Relaxed structures: Cu2CdSnO4

The amount of Zn in Cu2CdSnO4 was varied, by putting it in place of one Cu atom in cells of 32 and 16 atoms. In each cell the atoms and the lattice relaxed.

Cu2CdSnO4 (C2/m), relaxed in PBEsol (VASP):
{"group": "C2/m", "cell": {"a": 11.763, "b": 3.258, "c": 5.913, "beta": 100.5}, "sites": [["Cd", "2b", 0, 0.5, 0], ["Cu", "4i", 0.2471, 0, 0.3046], ["O", "4i", 0.0893, 0, 0.2332], ["O", "4i", 0.095, 0.5, 0.672], ["Sn", "2c", 0, 0, 0.5]]}

Cu2CdSnO4 (C2/m), relaxed in r2SCAN (GPAW):
{"group": "C2/m", "cell": {"a": 11.802, "b": 3.245, "c": 5.9, "beta": 100.28}, "sites": [["Cd", "2b", 0, 0.5, 0], ["Cu", "4i", 0.247, 0, 0.3005], ["O", "4i", 0.0884, 0, 0.2347], ["O", "4i", 0.0939, 0.5, 0.6696], ["Sn", "2c", 0, 0, 0.5]]}

Cu2CdSnO4 (C2/m), relaxed in vdW-DF-cx (SIESTA):
{"group": "C2/m", "cell": {"a": 11.911, "b": 3.282, "c": 5.931, "beta": 100.72}, "sites": [["Cd", "2b", 0, 0.5, 0], ["Cu", "4i", 0.2472, 0, 0.3044], ["O", "4i", 0.0897, 0, 0.2315], ["O", "4i", 0.0953, 0.5, 0.6773], ["Sn", "2c", 0, 0, 0.5]]}

Zn substituting for Cu in Cu2CdSnO4 (C2/m), 12.5% Zn, relaxed in PBEsol (VASP):
32
Lattice="-5.9131 -4.9097 0.0807 -4.8919 1.6393 -5.7616 1.0229 -6.5456 -5.8382" pbc="T T T"
O -3.043 -4.904 -10.234
Cu -7.165 -6.535 -9.779
O -5.332 -6.536 -9.668
Sn -4.411 -8.171 -8.672
Sn -4.375 -4.907 -8.663
Sn -10.252 -6.545 -8.59
O -3.432 -6.551 -7.676
O -3.431 -3.267 -7.661
Cu -1.597 -6.53 -7.561
O -9.345 -4.903 -7.59
Cu -7.507 -8.185 -7.468
Cu -7.506 -4.919 -7.481
O -5.718 -8.192 -7.09
O -5.721 -4.901 -7.098
O -5.738 -1.628 -7.12
Cd -4.892 -6.543 -5.755
Cd -4.892 -9.821 -5.74
Cd -4.9 -3.274 -5.746
Cd -4.887 0.007 -5.745
O -4.055 -8.175 -4.409
O -4.059 -4.907 -4.383
O -4.068 -1.644 -4.393
Cu -2.278 -1.62 -4.053
Cu -2.27 -4.932 -4.041
O -0.441 -4.904 -3.892
Cu -8.195 -3.274 -3.927
O -6.361 -6.557 -3.823
O -6.356 -3.276 -3.822
Sn -5.426 -4.917 -2.831
Zn -2.571 -3.268 -2.065
O -4.435 -3.271 -1.836
O -6.746 -4.912 -1.255

Zn substituting for Cu in Cu2CdSnO4 (C2/m), 12.5% Zn, relaxed in vdW-DF-cx (SIESTA):
32
Lattice="-5.9813 -4.9499 0.092 -4.9369 1.6521 -5.7649 1.0448 -6.5982 -5.8525" pbc="T T T"
O -3.055 -4.943 -10.262
Cu -7.225 -6.588 -9.807
O -5.37 -6.59 -9.712
Sn -4.445 -8.238 -8.68
Sn -4.41 -4.948 -8.672
Sn -10.354 -6.599 -8.588
O -3.46 -6.606 -7.653
Cu -1.604 -6.593 -7.56
O -9.442 -4.944 -7.555
O -3.461 -3.294 -7.639
Cu -7.583 -8.252 -7.462
Cu -7.582 -4.961 -7.474
O -5.776 -8.26 -7.08
O -5.778 -4.941 -7.089
O -5.796 -1.641 -7.11
Cd -4.943 -6.596 -5.756
Cd -4.945 -9.9 -5.739
Cd -4.944 -3.302 -5.749
Cd -4.931 0.006 -5.745
O -4.091 -8.24 -4.424
O -4.092 -4.945 -4.396
O -4.1 -1.661 -4.407
Cu -2.284 -4.979 -4.073
Cu -2.292 -1.622 -4.078
O -0.438 -4.943 -3.928
Cu -8.277 -3.295 -3.938
O -6.425 -6.609 -3.847
O -6.418 -3.302 -3.85
Sn -5.482 -4.956 -2.823
Zn -2.601 -3.29 -2.047
O -4.482 -3.298 -1.798
O -6.825 -4.953 -1.229

Zn substituting for Cu in Cu2CdSnO4 (C2/m), 25% Zn, relaxed in PBEsol (VASP):
16
Lattice="-5.9444 1.6475 0.0938 -0.0031 6.5788 0.0012 1.043 -3.291 -5.8544" pbc="T T T"
Cd 1.034 1.643 -5.823
Cd -4.901 0.004 -5.739
O -4.063 1.643 -4.38
O -4.074 4.947 -4.373
Cu -2.273 1.643 -4.042
Cu -2.281 4.933 -4.034
O -0.442 -1.641 -3.896
O -0.441 1.637 -3.907
Sn 0.498 3.284 -2.902
Sn -5.411 1.653 -2.81
Zn -2.58 -0.014 -2.052
O -4.473 3.294 -1.812
O -4.461 6.583 -1.795
Cu -2.634 3.297 -1.701
O -0.846 -0.005 -1.336
O -0.845 3.292 -1.329

Zn substituting for Cu in Cu2CdSnO4 (C2/m), 25% Zn, relaxed in r2SCAN (GPAW):
16
Lattice="-5.9599 1.6382 0.074 -0.0024 6.5443 0.0002 1.0263 -3.2727 -5.8436" pbc="T T T"
Cd 1.022 -1.636 -5.822
Cd 1.019 1.637 -5.816
O -4.105 1.635 -4.383
O -4.112 4.918 -4.374
Cu -2.293 1.629 -4.052
Cu -2.297 4.914 -4.044
O -0.439 -1.634 -3.877
O -0.441 1.632 -3.888
Sn 0.495 3.267 -2.899
Sn -5.436 1.644 -2.827
Zn -2.596 -0.009 -2.037
O -4.505 3.274 -1.841
O -4.483 6.549 -1.826
Cu -2.647 3.277 -1.694
O -0.848 -0.005 -1.352
O -0.835 3.276 -1.342

Zn substituting for Cu in Cu2CdSnO4 (C2/m), 25% Zn, relaxed in vdW-DF-cx (SIESTA):
16
Lattice="-6.007 1.6606 0.1116 -0.0014 6.6373 0.001 1.0706 -3.3197 -5.8633" pbc="T T T"
Cd 1.063 -1.658 -5.838
Cd 1.06 1.658 -5.826
O -4.086 1.654 -4.384
O -4.098 4.99 -4.377
Cu -2.277 1.671 -4.071
Cu -2.285 4.96 -4.067
O -0.431 -1.657 -3.931
O -0.429 1.653 -3.942
Sn 0.513 3.313 -2.902
Sn -5.456 1.665 -2.793
Zn -2.607 -0.017 -2.04
O -4.52 3.322 -1.759
Cu -2.661 3.331 -1.675
O -4.497 6.64 -1.746
O -0.859 -0.007 -1.321
O -0.855 3.326 -1.31
